Relaxed structures: Ta2O5

In Ta2O5, one Ta atom in 12 was replaced by Zn, Se or Er. All runs used one cell of 42 atoms, in which the atoms and the lattice relaxed.

Ta2O5 (C2/c), relaxed in PBE0:
{"group": "C2/c", "cell": {"a": 12.81, "b": 4.873, "c": 12.712, "beta": 154.93}, "sites": [["O", "4e", 0, 0.142, 0.75], ["O", "8f", 0.1179, 0.303, 0.4794], ["O", "8f", 0.172, 0.1806, 0.1266], ["Ta", "8f", 0.1234, 0.0027, 0.7328]]}

Zn substituting for Ta in Ta2O5 (C2/c), 1 in 12, spin-polarized, relaxed in r2SCAN:
42
Lattice="1.3256 -4.8738 -5.3709 -5.0855 2.4414 -5.4242 7.7716 2.4717 -5.3446" pbc="T T T"
O 3.633 -0.482 -14.729
O 5.753 -0.253 -12.768
Ta 1.213 1.21 -12.179
O 3.013 0.578 -12.115
Ta 4.794 1.267 -12.03
O 0.33 -0.282 -11.389
O 4.112 -2.12 -10.864
O 4.123 2.76 -10.866
O 1.238 2.23 -10.63
O 5.117 0.418 -10.082
O -1.285 -2.101 -10.029
Ta 0.518 -1.216 -9.551
Ta 0.56 3.705 -9.546
Ta 4.145 -1.077 -9.322
O 2.343 -0.551 -9.348
Ta 4.138 3.737 -9.314
O -0.448 0.339 -8.784
O 5.874 -2.096 -8.698
O 3.534 -2.775 -8.272
O -2.962 -0.146 -8.197
O 3.454 2.218 -8.177
O 0.57 -2.179 -7.954
O 0.404 2.717 -7.953
O 6.971 0.269 -7.947
O 4.472 -0.31 -7.374
O -1.897 2.089 -7.445
Ta -0.026 -3.698 -6.858
Ta -0.061 1.153 -6.816
O 1.716 0.522 -6.734
Ta 3.48 1.271 -6.613
Zn 3.425 -3.711 -6.489
O -1.132 -0.323 -6.087
O 5.287 2.124 -6.004
O 2.767 -2.145 -5.557
O -0.148 -2.69 -5.263
O -0.095 2.156 -5.275
O 3.796 0.366 -4.703
Ta -0.737 -1.216 -4.141
O 1.009 -0.487 -4.076
Ta 2.801 -1.209 -4.042
O -1.824 0.335 -3.378
O 0.27 0.426 -1.337

Zn substituting for Ta in Ta2O5 (C2/c), 1 in 12, spin-polarized, relaxed in PBEsol:
42
Lattice="1.3256 -4.87 -5.3763 -5.0922 2.4395 -5.4314 7.7685 2.4614 -5.3431" pbc="T T T"
O 3.632 -0.467 -14.762
O 5.75 -0.264 -12.772
Ta 1.202 1.198 -12.201
O 3.002 0.558 -12.125
Ta 4.781 1.238 -12
O 0.322 -0.281 -11.394
O 4.101 -2.13 -10.864
O 4.103 2.72 -10.848
O 1.249 2.233 -10.659
O 5.122 0.395 -10.079
O -1.284 -2.116 -10.039
Ta 0.485 -1.211 -9.556
Ta 0.563 3.688 -9.578
O 2.315 -0.543 -9.353
Ta 4.101 -1.098 -9.311
Ta 4.123 3.727 -9.309
O -0.461 0.341 -8.792
O 5.883 -2.097 -8.704
O 3.669 -2.742 -8.247
O -2.968 -0.153 -8.179
O 3.452 2.226 -8.162
O 0.546 -2.186 -7.969
O 6.968 0.236 -7.973
O 0.46 2.715 -7.987
O -1.915 2.04 -7.46
O 4.472 -0.308 -7.374
Ta -0.037 -3.706 -6.872
O 1.681 0.537 -6.753
Ta -0.122 1.188 -6.842
Ta 3.44 1.251 -6.603
Zn 3.437 -3.713 -6.528
O -1.148 -0.324 -6.083
O 5.28 2.123 -6.016
O 2.787 -2.177 -5.507
O -0.146 -2.671 -5.291
O -0.109 2.176 -5.292
O 3.807 0.362 -4.711
Ta -0.75 -1.205 -4.159
O 1.002 -0.484 -4.074
Ta 2.795 -1.193 -4.004
O -1.828 0.329 -3.386
O 0.278 0.436 -1.348

Zn substituting for Ta in Ta2O5 (C2/c), 1 in 12, spin-polarized, relaxed in r2SCAN+D3(BJ):
42
Lattice="1.3345 -4.8566 -5.3437 -5.0564 2.4316 -5.38 7.7668 2.4674 -5.3357" pbc="T T T"
O 3.665 -0.458 -14.655
O 5.778 -0.256 -12.711
Ta 1.248 1.204 -12.104
O 3.04 0.556 -12.049
Ta 4.814 1.264 -11.989
O 0.352 -0.289 -11.33
O 4.116 -2.108 -10.819
O 4.136 2.762 -10.841
O 1.272 2.21 -10.546
O -1.258 -2.082 -9.975
O 5.132 0.427 -10.038
Ta 0.549 -1.207 -9.491
Ta 0.59 3.697 -9.486
Ta 4.161 -1.056 -9.282
O 2.361 -0.524 -9.299
Ta 4.154 3.729 -9.284
O 5.876 -2.082 -8.663
O -0.427 0.346 -8.732
O 3.524 -2.784 -8.26
O -2.941 -0.16 -8.172
O 3.457 2.209 -8.16
O 0.596 -2.161 -7.891
O 6.976 0.277 -7.897
O 0.429 2.718 -7.887
O -1.87 2.085 -7.397
O 4.476 -0.316 -7.339
Ta 0 -3.689 -6.811
Ta -0.041 1.147 -6.768
O 1.73 0.507 -6.701
Ta 3.487 1.27 -6.591
Zn 3.44 -3.695 -6.47
O -1.117 -0.329 -6.051
O 5.29 2.115 -5.985
O 2.769 -2.121 -5.567
O -0.127 -2.691 -5.21
O -0.074 2.14 -5.22
O 3.801 0.373 -4.684
Ta -0.718 -1.213 -4.106
O 1.02 -0.467 -4.058
Ta 2.804 -1.203 -4.04
O -1.811 0.338 -3.358
O 0.281 0.41 -1.332

Zn substituting for Ta in Ta2O5 (C2/c), 1 in 12, spin-polarized, relaxed in HSE06:
42
Lattice="1.2969 -4.891 -5.376 -5.1381 2.479 -5.4958 7.747 2.492 -5.3247" pbc="T T T"
O 3.536 -0.488 -14.771
O 5.651 -0.214 -12.78
Ta 1.136 1.244 -12.256
O 2.942 0.677 -12.168
Ta 4.737 1.349 -12.071
Zn -1.869 -1.422 -11.872
O 0.328 -0.224 -11.417
O 4.066 2.816 -10.876
O 4.027 -2.135 -10.786
O 1.173 2.295 -10.724
O 5.041 0.486 -10.126
O -1.355 -2.117 -10.024
Ta 0.433 -1.22 -9.612
Ta 0.512 3.711 -9.644
Ta 4.065 -0.949 -9.361
O 2.265 -0.527 -9.378
Ta 4.078 3.748 -9.299
O -0.51 0.36 -8.841
O 5.804 -2.082 -8.691
O -3.014 -0.122 -8.266
O 3.796 -2.702 -8.183
O 3.412 2.255 -8.137
O 0.511 -2.173 -8.016
O 6.885 0.258 -8.013
O 0.327 2.752 -8.049
O -1.989 2.098 -7.503
O 4.389 -0.311 -7.391
Ta -0.11 -3.677 -6.914
Ta -0.104 1.199 -6.899
O 1.666 0.586 -6.751
Ta 3.438 1.309 -6.573
O -1.169 -0.281 -6.14
O 5.23 2.156 -5.977
O 2.786 -2.179 -5.571
O -0.156 2.205 -5.361
O -0.212 -2.664 -5.326
O 3.761 0.359 -4.701
Ta -0.749 -1.202 -4.189
Ta 2.802 -1.257 -4.069
O 1.005 -0.522 -4.094
O -1.862 0.342 -3.409
O 0.18 0.421 -1.396

Zn substituting for Ta in Ta2O5 (C2/c), 1 in 12, spin-polarized, relaxed in PBE0:
42
Lattice="1.2981 -4.8899 -5.375 -5.1355 2.4782 -5.4927 7.7475 2.4918 -5.3257" pbc="T T T"
O 3.54 -0.485 -14.768
O 5.655 -0.215 -12.779
Ta 1.139 1.243 -12.25
O 2.945 0.674 -12.165
Ta 4.74 1.349 -12.072
Zn -1.865 -1.421 -11.869
O 0.329 -0.225 -11.415
O 4.069 2.817 -10.878
O 4.03 -2.133 -10.787
O 1.177 2.293 -10.718
O 5.043 0.487 -10.125
O -1.353 -2.115 -10.021
Ta 0.436 -1.219 -9.608
Ta 0.516 3.709 -9.639
Ta 4.068 -0.948 -9.362
O 2.267 -0.524 -9.376
Ta 4.08 3.747 -9.301
O -0.508 0.361 -8.839
O 5.805 -2.081 -8.691
O -3.012 -0.124 -8.267
O 3.799 -2.704 -8.185
O 3.413 2.253 -8.139
O 0.514 -2.171 -8.011
O 6.886 0.26 -8.01
O 0.331 2.752 -8.044
O -1.988 2.098 -7.499
O 4.391 -0.311 -7.39
Ta -0.108 -3.676 -6.91
Ta -0.101 1.198 -6.894
O 1.668 0.583 -6.749
Ta 3.44 1.308 -6.575
O -1.167 -0.282 -6.138
O 5.231 2.155 -5.978
O 2.786 -2.176 -5.575
O -0.154 2.204 -5.356
O -0.21 -2.665 -5.322
O 3.762 0.36 -4.7
Ta -0.748 -1.202 -4.185
Ta 2.802 -1.256 -4.071
O 1.006 -0.52 -4.093
O -1.86 0.343 -3.407
O 0.181 0.42 -1.395

Se substituting for Ta in Ta2O5 (C2/c), 1 in 12, spin-polarized, relaxed in r2SCAN:
42
Lattice="1.3493 -4.9123 -5.367 -5.0705 2.4434 -5.3781 7.7476 2.4244 -5.3206" pbc="T T T"
O 3.705 -0.549 -14.729
O 5.813 -0.412 -12.67
Ta 1.249 1.186 -12.116
O 3.028 0.479 -12.046
Ta 4.8 1.168 -11.986
O 0.312 -0.313 -11.342
O 4.147 2.687 -10.873
O 4.15 -2.263 -10.786
O 1.271 2.188 -10.571
O 5.118 0.294 -10.011
O -1.279 -2.122 -9.948
Ta 0.573 -1.239 -9.504
Ta 0.585 3.671 -9.46
O 2.379 -0.594 -9.351
Ta 4.171 -1.226 -9.258
Ta 4.13 3.645 -9.306
O -0.417 0.301 -8.769
O 5.945 -2.157 -8.672
O -2.953 -0.362 -8.263
O 3.322 -2.786 -8.097
O 3.478 2.157 -8.146
O 0.553 -2.199 -7.907
O 6.984 0.252 -7.888
O 0.581 2.698 -7.903
O -1.89 1.943 -7.466
O 4.474 -0.386 -7.331
Ta -0.133 -3.665 -6.798
Ta -0.119 1.194 -6.806
O 1.683 0.489 -6.72
Se 3.246 -3.45 -6.555
Ta 3.44 1.175 -6.592
O -1.112 -0.386 -6.066
O 5.316 2.085 -6.016
O 2.729 -2.151 -5.597
O -0.124 -2.736 -5.225
O -0.131 2.145 -5.239
O 3.817 0.3 -4.681
Ta -0.758 -1.198 -4.116
O 1.031 -0.544 -4.037
Ta 2.817 -1.179 -3.821
O -1.77 0.335 -3.382
O 0.396 0.592 -1.331

Se substituting for Ta in Ta2O5 (C2/c), 1 in 12, spin-polarized, relaxed in PBEsol:
42
Lattice="1.3397 -4.9034 -5.3573 -5.0698 2.4439 -5.3819 7.7292 2.4263 -5.3073" pbc="T T T"
O 3.678 -0.536 -14.714
O 5.797 -0.402 -12.653
Ta 1.233 1.191 -12.123
O 3.005 0.478 -12.031
Ta 4.782 1.161 -11.957
O 0.261 -0.31 -11.345
O 4.128 -2.257 -10.761
O 4.131 2.677 -10.837
O 1.248 2.19 -10.573
O 5.1 0.299 -9.99
O -1.289 -2.104 -9.944
Ta 0.554 -1.224 -9.489
Ta 0.568 3.676 -9.466
O 2.355 -0.571 -9.347
Ta 4.115 3.655 -9.277
Ta 4.14 -1.224 -9.226
O -0.438 0.318 -8.757
O 5.926 -2.147 -8.658
O -2.959 -0.341 -8.237
O 3.316 -2.756 -8.08
O 3.461 2.172 -8.123
O 0.542 -2.196 -7.906
O 6.96 0.248 -7.879
O 0.566 2.696 -7.908
O -1.913 1.969 -7.455
O 4.457 -0.378 -7.315
Ta -0.109 -3.682 -6.799
Ta -0.138 1.201 -6.811
O 1.663 0.495 -6.712
Ta 3.423 1.178 -6.573
Se 3.301 -3.469 -6.537
O -1.123 -0.379 -6.062
O 5.3 2.083 -6.009
O 2.733 -2.161 -5.563
O -0.128 -2.724 -5.233
O -0.145 2.166 -5.247
O 3.804 0.308 -4.668
Ta -0.771 -1.201 -4.128
O 1.017 -0.539 -4.039
Ta 2.797 -1.183 -3.829
O -1.771 0.339 -3.38
O 0.405 0.586 -1.334

Se substituting for Ta in Ta2O5 (C2/c), 1 in 12, spin-polarized, relaxed in r2SCAN+D3(BJ):
42
Lattice="1.3593 -4.8901 -5.3437 -5.044 2.4338 -5.34 7.7412 2.4151 -5.3149" pbc="T T T"
O 3.732 -0.526 -14.672
O 5.833 -0.413 -12.626
Ta 1.281 1.18 -12.055
O 3.05 0.457 -11.997
Ta 4.815 1.161 -11.949
O 0.325 -0.321 -11.297
O 4.156 2.683 -10.851
O 4.156 -2.243 -10.764
O 1.299 2.165 -10.5
O 5.132 0.299 -9.975
O -1.25 -2.102 -9.905
Ta 0.597 -1.228 -9.447
Ta 0.608 3.658 -9.409
O 2.394 -0.566 -9.315
Ta 4.14 3.635 -9.281
Ta 4.176 -1.221 -9.229
O -0.398 0.311 -8.723
O 5.953 -2.141 -8.648
O -2.934 -0.362 -8.234
O 3.337 -2.779 -8.082
O 3.48 2.142 -8.138
O 0.576 -2.177 -7.848
O 6.992 0.262 -7.843
O 0.604 2.699 -7.843
O -1.873 1.943 -7.418
O 4.482 -0.388 -7.305
Ta -0.103 -3.656 -6.757
Ta -0.101 1.192 -6.763
O 1.692 0.47 -6.693
Ta 3.444 1.17 -6.579
Se 3.273 -3.441 -6.536
O -1.097 -0.389 -6.034
O 5.317 2.07 -6.004
O 2.738 -2.137 -5.59
O -0.102 -2.735 -5.179
O -0.11 2.129 -5.188
O 3.82 0.307 -4.666
Ta -0.747 -1.195 -4.088
O 1.034 -0.522 -4.025
Ta 2.811 -1.171 -3.819
O -1.759 0.34 -3.362
O 0.408 0.577 -1.331

Se substituting for Ta in Ta2O5 (C2/c), 1 in 12, spin-polarized, relaxed in HSE06:
42
Lattice="1.3365 -4.9263 -5.3794 -5.0798 2.4391 -5.3947 7.7355 2.4238 -5.3105" pbc="T T T"
O 3.674 -0.591 -14.748
O 5.783 -0.419 -12.69
O 3.002 0.49 -12.057
Ta 1.218 1.178 -12.136
Ta 4.773 1.16 -11.981
O 0.291 -0.314 -11.353
O 4.132 2.669 -10.856
O 4.136 -2.29 -10.772
O 1.243 2.194 -10.608
O -1.314 -2.131 -10.003
O 5.093 0.273 -10.023
Ta 0.557 -1.257 -9.543
Ta 0.564 3.662 -9.482
O 2.361 -0.64 -9.36
Ta 4.159 -1.249 -9.256
Ta 4.114 3.638 -9.303
O -0.433 0.278 -8.781
O 5.928 -2.175 -8.671
O -2.961 -0.367 -8.262
O 3.324 -2.8 -8.063
O 3.472 2.165 -8.129
O 0.523 -2.227 -7.955
O 6.954 0.234 -7.913
O 0.558 2.681 -7.937
O -1.897 1.934 -7.488
O 4.456 -0.387 -7.34
Ta -0.161 -3.665 -6.826
Ta -0.133 1.186 -6.829
O 1.73 -4.308 -6.693
O 1.675 0.504 -6.727
Ta 3.431 1.175 -6.584
Se 3.214 -3.458 -6.53
O -1.124 -0.389 -6.074
O 5.304 2.094 -6.008
O 2.722 -2.167 -5.583
O -0.146 -2.734 -5.263
O -0.153 2.146 -5.272
O 3.808 0.288 -4.686
Ta -0.765 -1.206 -4.135
O 1.024 -0.574 -4.038
Ta 2.816 -1.188 -3.805
O -1.775 0.328 -3.391

Se substituting for Ta in Ta2O5 (C2/c), 1 in 12, spin-polarized, relaxed in PBE0:
42
Lattice="1.3377 -4.9252 -5.3786 -5.0779 2.4384 -5.3922 7.7361 2.4233 -5.3113" pbc="T T T"
O 3.677 -0.588 -14.746
O 5.786 -0.419 -12.689
O 3.005 0.487 -12.056
Ta 1.221 1.177 -12.132
Ta 4.775 1.16 -11.982
O 0.293 -0.316 -11.351
O 4.134 2.669 -10.857
O 4.138 -2.289 -10.774
O 1.246 2.192 -10.603
O -1.311 -2.129 -10.003
O 5.095 0.273 -10.022
Ta 0.56 -1.256 -9.539
Ta 0.567 3.661 -9.478
O 2.363 -0.638 -9.358
Ta 4.161 -1.248 -9.256
Ta 4.116 3.637 -9.304
O -0.431 0.279 -8.778
O 5.93 -2.174 -8.671
O -2.96 -0.368 -8.262
O 3.326 -2.801 -8.064
O 3.473 2.164 -8.13
O 0.526 -2.226 -7.951
O 6.956 0.236 -7.91
O 0.56 2.681 -7.933
O -1.895 1.934 -7.485
O 4.458 -0.388 -7.339
Ta -0.159 -3.665 -6.823
Ta -0.131 1.186 -6.826
O 1.732 -4.309 -6.692
O 1.676 0.502 -6.726
Ta 3.432 1.174 -6.586
Se 3.215 -3.456 -6.53
O -1.123 -0.39 -6.073
O 5.305 2.093 -6.009
O 2.722 -2.165 -5.585
O -0.144 -2.735 -5.26
O -0.151 2.144 -5.268
O 3.809 0.289 -4.687
Ta -0.765 -1.206 -4.132
O 1.025 -0.572 -4.037
Ta 2.816 -1.186 -3.805
O -1.775 0.329 -3.39
